Crystal record: Co3NiCu3Hg (P-6m2)

This crystal was derived from Co3NiCu3Zn (P-6m2; itself made from Pd3Ni by substitution) by replacing Zn by Hg.

Structure relaxed by PBEsol in the program GPAW. Also run on that structure: LAK (VASP). Relaxed separately: the machine-learned potential PET-OMat-S.

Computing times, on virtual CPUs of a shared server
Method | k-points | One run
PBEsol (GPAW) | 9×9×10 | 3.9 min on 8 CPUs
LAK (VASP) | 9×9×10 | not given
PET-OMat-S | n/a | under 1 s on 1 CPU
One run is the wall time to compute the 8-atom cell from scratch, at fixed geometry with those k-points, plus any analysis of its bands, orbitals and charges, which differs between methods.

The density of states is a broadened average over interpolated bands, and can be 20% or more from the value at the Fermi level itself. The spins were started parallel, and another order may lie lower.

Property | PBEsol | PET-OMat-S | LAK
Formation energy (eV/atom) | 0.229 | 0.258 | n/a
Spin moment per atom (μB) | 0.62 | n/a | 0.78
Volume per atom (Å³) | 12.02 | 12.54 | n/a
Bulk modulus (GPa) | n/a | 149 | n/a
Density of states at E_F (states/eV per atom) | 0.87 | n/a | 0.72

It has no band gap in PBEsol, and the states at the Fermi level are mainly Co d.

At 0 K, PET-OMat-S finds no imaginary vibration in a supercell of 64 atoms. In PBEsol it is unstable against its elements.

The crystal is hexagonal (P-6m2). Its primitive cell in extended XYZ format, in Å:
8
Lattice="5.1316 0 0 -2.5658 4.4441 0 0 0 4.2159" pbc="T T T"
Co 2.566 3.005 0
Co 3.886 0.719 0
Co 1.246 0.719 0
Ni 0 0 2.108
Cu 2.566 0.079 2.108
Cu 1.351 2.182 2.108
Cu 3.78 2.182 2.108
Hg 0 2.963 0